Relaxed structures: LuAl3O6

In LuAl3O6, one Al atom in 12 (site 1 of 3) was replaced by Ge, Er or Hg. All runs used one cell of 40 atoms, in which the atoms and the lattice relaxed.

Ge substituting for Al (site 1 of 3) in LuAl3O6 (R3), 1 in 12, spin-polarized, relaxed in PBEsol (VASP):
{"group": "R3", "cell": {"a": 10.053, "c": 13.169}, "sites": [["Al", "3a", 0, 0, 0.3494], ["Al", "3a", 0, 0, 0.8555], ["Al", "9b", 0.0044, 0.5016, 0.8542], ["Al", "9b", 0.166, 0.3338, 0.9827], ["Al", "9b", 0.1677, 0.8294, 0.6808], ["Ge", "3a", 0, 0, 0.6419], ["Lu", "3a", 0, 0, 0.1279], ["Lu", "9b", 0.1651, 0.8297, 0.4597], ["O", "9b", 0.0051, 0.8473, 0.257], ["O", "9b", 0.0058, 0.3258, 0.5898], ["O", "9b", 0.006, 0.8049, 0.5896], ["O", "9b", 0.0106, 0.2063, 0.0842], ["O", "9b", 0.0133, 0.7109, 0.0838], ["O", "9b", 0.0335, 0.1586, 0.7509], ["O", "9b", 0.1679, 0.1575, 0.923], ["O", "9b", 0.1775, 0.0386, 0.4193]]}

Hg substituting for Al (site 1 of 3) in LuAl3O6 (R3), 1 in 12, spin-polarized, relaxed in PBEsol (VASP):
{"group": "R3", "cell": {"a": 10.092, "c": 13.205}, "sites": [["Al", "3a", 0, 0, 0.3487], ["Al", "3a", 0, 0, 0.8544], ["Al", "9b", 0.0068, 0.503, 0.8531], ["Al", "9b", 0.1652, 0.3349, 0.9828], ["Al", "9b", 0.1671, 0.8273, 0.6819], ["Hg", "3a", 0, 0, 0.6212], ["Lu", "3a", 0, 0, 0.1259], ["Lu", "9b", 0.1691, 0.8268, 0.4592], ["O", "9b", 0.0022, 0.8468, 0.2554], ["O", "9b", 0.004, 0.3224, 0.5917], ["O", "9b", 0.0082, 0.7952, 0.5865], ["O", "9b", 0.0109, 0.2066, 0.0848], ["O", "9b", 0.0168, 0.7114, 0.0824], ["O", "9b", 0.046, 0.1683, 0.76], ["O", "9b", 0.1659, 0.1546, 0.9262], ["O", "9b", 0.1761, 0.0341, 0.4194]]}
